Relaxed structures: ZrSeTe

Biaxial strain was applied to ZrSeTe in the (0001) plane. Positive strain is tensile. The atoms and the rest of the lattice relaxed, so that the only stress is the imposed one.

ZrSeTe (P3m1), relaxed in r2SCAN+rVV10 (VASP):
{"group": "P3m1", "cell": {"a": 3.879, "c": 19.555}, "sites": [["Se", "1a", 0, 0, 0.2534], ["Se", "1a", 0, 0, 0.5872], ["Se", "1c", "2/3", "1/3", 0.744], ["Te", "1a", 0, 0, 0.9053], ["Te", "1c", "2/3", "1/3", 0.0921], ["Te", "1c", "2/3", "1/3", 0.4245], ["Zr", "1b", "1/3", "2/3", 0.3292], ["Zr", "1b", "1/3", "2/3", 0.6656], ["Zr", "1b", "1/3", "2/3", 0.9986]]}

ZrSeTe (P3m1), -2.4% biaxial strain in the (0001) plane, relaxed in r2SCAN+rVV10 (VASP):
{"group": "P3m1", "cell": {"a": 3.785, "c": 19.793}, "sites": [["Se", "1a", 0, 0, 0.252], ["Se", "1a", 0, 0, 0.5861], ["Se", "1c", "2/3", "1/3", 0.7453], ["Te", "1a", 0, 0, 0.9043], ["Te", "1c", "2/3", "1/3", 0.0933], ["Te", "1c", "2/3", "1/3", 0.4254], ["Zr", "1b", "1/3", "2/3", 0.3292], ["Zr", "1b", "1/3", "2/3", 0.6656], ["Zr", "1b", "1/3", "2/3", 0.9988]]}

ZrSeTe (P3m1), -2.4% biaxial strain in the (0001) plane, relaxed in rev-vdW-DF2 (VASP):
{"group": "P3m1", "cell": {"a": 3.743, "c": 19.615}, "sites": [["Se", "1a", 0, 0, 0.2492], ["Se", "1a", 0, 0, 0.5839], ["Se", "1c", "2/3", "1/3", 0.7482], ["Te", "1a", 0, 0, 0.9016], ["Te", "1c", "2/3", "1/3", 0.0953], ["Te", "1c", "2/3", "1/3", 0.4282], ["Zr", "1b", "1/3", "2/3", 0.3292], ["Zr", "1b", "1/3", "2/3", 0.666], ["Zr", "1b", "1/3", "2/3", 0.9983]]}

ZrSeTe (P3m1), -1.2% biaxial strain in the (0001) plane, relaxed in r2SCAN+rVV10 (VASP):
{"group": "P3m1", "cell": {"a": 3.832, "c": 19.683}, "sites": [["Se", "1a", 0, 0, 0.2527], ["Se", "1a", 0, 0, 0.5867], ["Se", "1c", "2/3", "1/3", 0.7447], ["Te", "1a", 0, 0, 0.9047], ["Te", "1c", "2/3", "1/3", 0.0928], ["Te", "1c", "2/3", "1/3", 0.425], ["Zr", "1b", "1/3", "2/3", 0.3292], ["Zr", "1b", "1/3", "2/3", 0.6656], ["Zr", "1b", "1/3", "2/3", 0.9987]]}

ZrSeTe (P3m1), -1.2% biaxial strain in the (0001) plane, relaxed in rev-vdW-DF2 (VASP):
{"group": "P3m1", "cell": {"a": 3.789, "c": 19.496}, "sites": [["Se", "1a", 0, 0, 0.25], ["Se", "1a", 0, 0, 0.5843], ["Se", "1c", "2/3", "1/3", 0.7474], ["Te", "1a", 0, 0, 0.9023], ["Te", "1c", "2/3", "1/3", 0.095], ["Te", "1c", "2/3", "1/3", 0.4275], ["Zr", "1b", "1/3", "2/3", 0.3292], ["Zr", "1b", "1/3", "2/3", 0.6658], ["Zr", "1b", "1/3", "2/3", 0.9985]]}

ZrSeTe (P3m1), +1.2% biaxial strain in the (0001) plane, relaxed in r2SCAN+rVV10 (VASP):
{"group": "P3m1", "cell": {"a": 3.925, "c": 19.422}, "sites": [["Se", "1a", 0, 0, 0.2541], ["Se", "1a", 0, 0, 0.5878], ["Se", "1c", "2/3", "1/3", 0.7434], ["Te", "1a", 0, 0, 0.9059], ["Te", "1c", "2/3", "1/3", 0.0915], ["Te", "1c", "2/3", "1/3", 0.424], ["Zr", "1b", "1/3", "2/3", 0.3291], ["Zr", "1b", "1/3", "2/3", 0.6655], ["Zr", "1b", "1/3", "2/3", 0.9987]]}

ZrSeTe (P3m1), +1.2% biaxial strain in the (0001) plane, relaxed in rev-vdW-DF2 (VASP):
{"group": "P3m1", "cell": {"a": 3.881, "c": 19.286}, "sites": [["Se", "1a", 0, 0, 0.2518], ["Se", "1a", 0, 0, 0.5854], ["Se", "1c", "2/3", "1/3", 0.7458], ["Te", "1a", 0, 0, 0.9032], ["Te", "1c", "2/3", "1/3", 0.0939], ["Te", "1c", "2/3", "1/3", 0.4266], ["Zr", "1b", "1/3", "2/3", 0.3292], ["Zr", "1b", "1/3", "2/3", 0.6655], ["Zr", "1b", "1/3", "2/3", 0.9985]]}

ZrSeTe (P3m1), +2.4% biaxial strain in the (0001) plane, relaxed in r2SCAN+rVV10 (VASP):
{"group": "P3m1", "cell": {"a": 3.972, "c": 19.293}, "sites": [["Se", "1a", 0, 0, 0.2548], ["Se", "1a", 0, 0, 0.5884], ["Se", "1c", "2/3", "1/3", 0.7426], ["Te", "1a", 0, 0, 0.9063], ["Te", "1c", "2/3", "1/3", 0.091], ["Te", "1c", "2/3", "1/3", 0.4237], ["Zr", "1b", "1/3", "2/3", 0.3291], ["Zr", "1b", "1/3", "2/3", 0.6654], ["Zr", "1b", "1/3", "2/3", 0.9986]]}

ZrSeTe (P3m1), +2.4% biaxial strain in the (0001) plane, relaxed in rev-vdW-DF2 (VASP):
{"group": "P3m1", "cell": {"a": 3.927, "c": 19.163}, "sites": [["Se", "1a", 0, 0, 0.2525], ["Se", "1a", 0, 0, 0.586], ["Se", "1c", "2/3", "1/3", 0.7451], ["Te", "1a", 0, 0, 0.9038], ["Te", "1c", "2/3", "1/3", 0.0933], ["Te", "1c", "2/3", "1/3", 0.4261], ["Zr", "1b", "1/3", "2/3", 0.3292], ["Zr", "1b", "1/3", "2/3", 0.6655], ["Zr", "1b", "1/3", "2/3", 0.9985]]}

ZrSeTe (P3m1), +2.4% biaxial strain in the (0001) plane, other dimensions held, relaxed in r2SCAN+rVV10 (VASP):
{"group": "P3m1", "cell": {"a": 3.972, "c": 19.558}, "sites": [["Se", "1a", 0, 0, 0.2556], ["Se", "1a", 0, 0, 0.5894], ["Se", "1c", "2/3", "1/3", 0.7419], ["Te", "1a", 0, 0, 0.9074], ["Te", "1c", "2/3", "1/3", 0.09], ["Te", "1c", "2/3", "1/3", 0.4224], ["Zr", "1b", "1/3", "2/3", 0.329], ["Zr", "1b", "1/3", "2/3", 0.6656], ["Zr", "1b", "1/3", "2/3", 0.9987]]}

ZrSeTe (P3m1), +2.4% biaxial strain in the (0001) plane, other dimensions held, relaxed in rev-vdW-DF2 (VASP):
{"group": "P3m1", "cell": {"a": 3.927, "c": 19.388}, "sites": [["Se", "1a", 0, 0, 0.2532], ["Se", "1a", 0, 0, 0.5869], ["Se", "1c", "2/3", "1/3", 0.7445], ["Te", "1a", 0, 0, 0.9048], ["Te", "1c", "2/3", "1/3", 0.0924], ["Te", "1c", "2/3", "1/3", 0.4251], ["Zr", "1b", "1/3", "2/3", 0.329], ["Zr", "1b", "1/3", "2/3", 0.6656], ["Zr", "1b", "1/3", "2/3", 0.9985]]}
